Relaxed structures: Hf3TiSSe7

Sheets with different numbers of layers were taken from layered Hf3TiSSe7, stacked as in the bulk. Each sheet stands free in vacuum, and its atoms and in-plane lattice relaxed.

Hf3TiSSe7 (Cm), relaxed in PBE+D3(BJ) (VASP):
{"group": "Cm", "cell": {"a": 11.989, "b": 7.295, "c": 8.705, "beta": 133.5}, "sites": [["Hf", "2a", 0.0026, 0.5, 0.0043], ["Hf", "4b", 0.2513, 0.2501, 0.4971], ["S", "2a", 0.2859, 0.5, 0.332], ["Se", "2a", 0.1996, 0, 0.6645], ["Se", "2a", 0.2094, 0.5, 0.6789], ["Se", "2a", 0.2975, 0, 0.3274], ["Se", "4b", 0.0517, 0.2429, 0.8396], ["Se", "4b", 0.4509, 0.2576, 0.1632], ["Ti", "2a", 0.497, 0.5, 0.9931]]}

A sheet of Hf3TiSSe7 (Cm), 1 layer, relaxed in PBE+D3(BJ) (VASP):
12
Lattice="7.3222 -0.0051 0 -3.6643 6.3482 0 0 0 16.1934" pbc="T T F"
Se 5.569 1.025 6.523
Se 1.831 1.057 6.481
Se 3.673 4.31 6.523
S -0.014 4.224 6.676
Hf 3.623 0.002 8.06
Hf 1.814 3.136 8.06
Hf -1.791 3.198 8.111
Ti 3.56 6.287 8.106
Se 0.008 2.069 9.673
Se 3.636 2.099 9.696
Se -1.869 5.32 9.673
Se 1.907 5.332 9.667

A sheet of Hf3TiSSe7 (Cm), 2 layers, relaxed in PBE+D3(BJ) (VASP):
24
Lattice="7.3115 -0.0039 0 -3.6578 6.337 0 0 0 22.184" pbc="T T F"
Se 5.571 1.025 6.506
Se 1.829 1.056 6.461
Se 3.674 4.311 6.506
S -0.008 4.22 6.656
Hf 3.627 0.007 8.036
Hf 1.82 3.137 8.036
Hf -1.789 3.191 8.086
Ti 3.57 6.285 8.114
Se 0.014 2.069 9.652
Se 3.635 2.098 9.674
Se -1.859 5.314 9.652
Se 1.902 5.322 9.651
Se 5.492 1.12 12.532
Se -0.008 4.22 12.499
Se 3.717 4.195 12.532
S 1.81 1.045 12.68
Hf 0.04 0.023 14.127
Ti 5.39 3.111 14.074
Hf 1.788 3.161 14.081
Hf -0.027 6.304 14.081
Se -0.046 2.142 15.684
Se 3.739 2.158 15.67
Se -1.826 5.226 15.684
Se 1.799 5.263 15.708
